NbWAl (P-6m2)

This crystal was modelled from TiWAl (P-6m2; itself made from Ti by substitution) by replacing Ti by Nb.

Structure relaxed by PBEsol in the program GPAW. Relaxed separately: the machine-learned potential MACE-MPA-0 and r2SCAN (our DFT code).

Computing times, on virtual CPUs of a shared Intel Xeon (Granite Rapids) server
Method | k-points | One run
PBEsol (GPAW) | 10×10×14 | 80 s on 1 CPU
r2SCAN (our DFT code) | 10×10×14 | not given
MACE-MPA-0 | n/a | under 1 s on 1 CPU
One run is the wall time to compute the 3-atom cell from scratch, at fixed geometry with those k-points, plus any analysis of its bands, orbitals and charges, which differs between methods.

A machine-learned potential finds that this structure, once disturbed, distorts and gains at least 218 meV per atom. The density of states is a broadened average over interpolated bands, and can be 20% or more from the value at the Fermi level itself. The Fermi velocity is from interpolated bands, which at times puts it 10 to 20% too low.

The crystal is hexagonal (P-6m2). Its primitive cell in POSCAR format:
NbWAl
1.0
4.5964 0 0
-2.2982 3.9806 0
0 0 2.6921
Al Nb W
1 1 1
Direct
0 0 0
0.3333 0.6667 0.5
0.6667 0.3333 0.5

Property | Method and value
Formation energy (eV/atom) | PBEsol gives 0.175, MACE-MPA-0 gives 0.109, r2SCAN gives 0.140
Volume per atom (Å³) | PBEsol gives 16.42, MACE-MPA-0 gives 16.59, r2SCAN gives 16.73
Density of states at E_F (states/eV per atom) | PBEsol gives 0.67, r2SCAN gives 0.63
Highest phonon at Γ (cm⁻¹) | MACE-MPA-0 gives 242, r2SCAN gives 263
Mean Fermi velocity (10⁵ m/s) | PBEsol gives 4.6, r2SCAN gives 4.6

It has no band gap in PBEsol, and the states at the Fermi level are mainly Nb d and W d.

At 0 K, PBEsol in our DFT code finds it unstable against strain. In PBEsol it is unstable against its elements.